Relaxed structures: Mo15SiSb11

A second Si atom was put on Sb sites at different distances from the first, in Si-doped Mo5Sb4. All runs used one cell of 27 atoms, in which the atoms and the lattice relaxed.

Mo15SiSb11 (Cm), relaxed in r2SCAN:
{"group": "Cm", "cell": {"a": 14.257, "b": 10.253, "c": 10.069, "beta": 134.64}, "sites": [["Mo", "2a", 0.0234, 0, 0.3067], ["Mo", "2a", 0.1442, 0.5, 0.6931], ["Mo", "2a", 0.209, 0.5, 0.081], ["Mo", "2a", 0.3349, 0, 0.0017], ["Mo", "2a", 0.4519, 0.5, 0.9277], ["Mo", "4b", 0.0265, 0.3403, 0.3067], ["Mo", "4b", 0.1429, 0.1681, 0.6908], ["Mo", "4b", 0.2187, 0.166, 0.0766], ["Mo", "4b", 0.3346, 0.3327, 0.0015], ["Mo", "4b", 0.4508, 0.1641, 0.9279], ["Sb", "2a", 0.0456, 0, 0.7727], ["Sb", "2a", 0.2713, 0, 0.6453], ["Sb", "2a", 0.3958, 0, 0.3559], ["Sb", "4b", 0.0459, 0.3338, 0.775], ["Sb", "4b", 0.1239, 0.17, 0.2295], ["Sb", "4b", 0.2743, 0.3347, 0.6458], ["Sb", "4b", 0.3935, 0.3349, 0.3525], ["Si", "2a", 0.1017, 0.5, 0.2032]]}

Mo15SiSb11 (Cm), relaxed in PBEsol:
{"group": "Cm", "cell": {"a": 14.149, "b": 10.097, "c": 9.986, "beta": 134.61}, "sites": [["Mo", "2a", 0.0228, 0, 0.3085], ["Mo", "2a", 0.1445, 0.5, 0.6904], ["Mo", "2a", 0.2071, 0.5, 0.0791], ["Mo", "2a", 0.3345, 0, 0.0011], ["Mo", "2a", 0.4546, 0.5, 0.9302], ["Mo", "4b", 0.0263, 0.3401, 0.3099], ["Mo", "4b", 0.1433, 0.1687, 0.6881], ["Mo", "4b", 0.216, 0.1661, 0.0736], ["Mo", "4b", 0.3346, 0.3332, 0.0018], ["Mo", "4b", 0.4529, 0.1644, 0.9305], ["Sb", "2a", 0.0434, 0, 0.7679], ["Sb", "2a", 0.2734, 0, 0.6439], ["Sb", "2a", 0.3934, 0, 0.357], ["Sb", "4b", 0.0435, 0.3339, 0.7707], ["Sb", "4b", 0.1265, 0.1702, 0.2342], ["Sb", "4b", 0.2764, 0.3349, 0.6443], ["Sb", "4b", 0.3916, 0.3347, 0.3538], ["Si", "2a", 0.1042, 0.5, 0.2081]]}

Mo15Si2Sb10 (Cm), close pair, relaxed in r2SCAN:
{"group": "Cm", "cell": {"a": 14.141, "b": 10.143, "c": 9.986, "beta": 134.28}, "sites": [["Mo", "2a", 0.0459, 0, 0.0673], ["Mo", "2a", 0.1641, 0.5, 0.9972], ["Mo", "2a", 0.2819, 0, 0.9237], ["Mo", "2a", 0.3559, 0, 0.3116], ["Mo", "2a", 0.4718, 0.5, 0.6926], ["Mo", "4b", 0.0459, 0.3313, 0.0685], ["Mo", "4b", 0.1641, 0.1662, 0.9967], ["Mo", "4b", 0.2905, 0.3329, 0.9184], ["Mo", "4b", 0.355, 0.3352, 0.3101], ["Mo", "4b", 0.4744, 0.174, 0.6924], ["Sb", "2a", 0.1083, 0.5, 0.6462], ["Sb", "2a", 0.2228, 0.5, 0.3587], ["Sb", "2a", 0.3747, 0, 0.7673], ["Sb", "2a", 0.4524, 0.5, 0.2233], ["Sb", "4b", 0.1067, 0.168, 0.6433], ["Sb", "4b", 0.2251, 0.1681, 0.357], ["Sb", "4b", 0.4527, 0.1673, 0.2258], ["Si", "4b", 0.3965, 0.3362, 0.7937]]}

Mo15Si2Sb10 (Cm), close pair, relaxed in PBEsol:
{"group": "Cm", "cell": {"a": 14.033, "b": 10.006, "c": 9.894, "beta": 134.23}, "sites": [["Mo", "2a", 0.049, 0, 0.0735], ["Mo", "2a", 0.169, 0.5, 0.0035], ["Mo", "2a", 0.2889, 0, 0.9346], ["Mo", "2a", 0.3611, 0, 0.3103], ["Mo", "2a", 0.4782, 0.5, 0.6859], ["Mo", "4b", 0.0411, 0.333, 0.0798], ["Mo", "4b", 0.1689, 0.1665, 0.0032], ["Mo", "4b", 0.2891, 0.3316, 0.9335], ["Mo", "4b", 0.3584, 0.3263, 0.31], ["Mo", "4b", 0.4789, 0.1645, 0.6873], ["Sb", "2a", 0.1124, 0.5, 0.6386], ["Sb", "2a", 0.2231, 0.5, 0.3558], ["Sb", "2a", 0.379, 0, 0.7728], ["Sb", "2a", 0.4607, 0.5, 0.2368], ["Sb", "4b", 0.1104, 0.1682, 0.6409], ["Sb", "4b", 0.2246, 0.1679, 0.3583], ["Sb", "4b", 0.3787, 0.3325, 0.7702], ["Si", "4b", 0.4392, 0.1637, 0.211]]}

Mo15Si2Sb10 (Cm), middle pair, relaxed in r2SCAN:
{"group": "Cm", "cell": {"a": 14.222, "b": 10.151, "c": 10.055, "beta": 134.99}, "sites": [["Mo", "2a", 0.0366, 0, 0.3302], ["Mo", "2a", 0.1437, 0.5, 0.6907], ["Mo", "2a", 0.2126, 0.5, 0.0683], ["Mo", "2a", 0.3324, 0, 0.998], ["Mo", "2a", 0.4588, 0.5, 0.9198], ["Mo", "4b", 0.0237, 0.3321, 0.3089], ["Mo", "4b", 0.1419, 0.1594, 0.6923], ["Mo", "4b", 0.2123, 0.166, 0.0674], ["Mo", "4b", 0.3323, 0.3324, 0.9973], ["Mo", "4b", 0.4465, 0.1598, 0.9202], ["Sb", "2a", 0.1248, 0.5, 0.2311], ["Sb", "2a", 0.3933, 0, 0.3512], ["Sb", "4b", 0.0364, 0.3316, 0.7612], ["Sb", "4b", 0.1237, 0.1643, 0.23], ["Sb", "4b", 0.2744, 0.3318, 0.6466], ["Sb", "4b", 0.3925, 0.3351, 0.3529], ["Si", "2a", 0.063, 0, 0.7937], ["Si", "2a", 0.2676, 0, 0.6635]]}

Mo15Si2Sb10 (Cm), middle pair, relaxed in PBEsol:
{"group": "Cm", "cell": {"a": 14.112, "b": 10.009, "c": 9.976, "beta": 134.98}, "sites": [["Mo", "2a", 0.0364, 0, 0.3319], ["Mo", "2a", 0.1441, 0.5, 0.6889], ["Mo", "2a", 0.21, 0.5, 0.0655], ["Mo", "2a", 0.3324, 0, 0.9984], ["Mo", "2a", 0.4605, 0.5, 0.9215], ["Mo", "4b", 0.0231, 0.3315, 0.3112], ["Mo", "4b", 0.1423, 0.16, 0.6901], ["Mo", "4b", 0.21, 0.1667, 0.0646], ["Mo", "4b", 0.3327, 0.3331, 0.9976], ["Mo", "4b", 0.4495, 0.1604, 0.9235], ["Sb", "2a", 0.1271, 0.5, 0.2358], ["Sb", "2a", 0.391, 0, 0.3517], ["Sb", "4b", 0.0332, 0.3317, 0.7561], ["Sb", "4b", 0.1265, 0.1643, 0.2346], ["Sb", "4b", 0.2762, 0.3317, 0.6454], ["Sb", "4b", 0.3905, 0.3355, 0.3542], ["Si", "2a", 0.0602, 0, 0.7885], ["Si", "2a", 0.2703, 0, 0.6632]]}

Mo15Si2Sb10 (C2/m), far pair, relaxed in r2SCAN:
{"group": "C2/m", "cell": {"a": 14.164, "b": 10.138, "c": 9.974, "beta": 134.26}, "sites": [["Mo", "2b", 0, 0.5, 0], ["Mo", "4g", 0, 0.1676, 0], ["Mo", "4i", 0.1274, 0, 0.9223], ["Mo", "4i", 0.1881, 0, 0.3072], ["Mo", "8j", 0.1168, 0.3362, 0.9274], ["Mo", "8j", 0.1923, 0.3382, 0.3099], ["Sb", "4i", 0.062, 0.5, 0.3591], ["Sb", "8j", 0.0571, 0.1635, 0.356], ["Sb", "8j", 0.2111, 0.3304, 0.7724], ["Si", "4i", 0.2331, 0, 0.7961]]}

Mo15Si2Sb10 (C2/m), far pair, relaxed in PBEsol:
{"group": "C2/m", "cell": {"a": 14.052, "b": 9.999, "c": 9.886, "beta": 134.23}, "sites": [["Mo", "2d", 0, 0.5, 0.5], ["Mo", "4h", 0, 0.167, 0.5], ["Mo", "4i", 0.129, 0, 0.424], ["Mo", "4i", 0.1876, 0, 0.8095], ["Mo", "8j", 0.1191, 0.3358, 0.43], ["Mo", "8j", 0.1917, 0.3378, 0.8127], ["Sb", "4i", 0.0595, 0.5, 0.8605], ["Sb", "8j", 0.0552, 0.1635, 0.858], ["Sb", "8j", 0.2088, 0.3305, 0.268], ["Si", "4i", 0.2305, 0, 0.291]]}
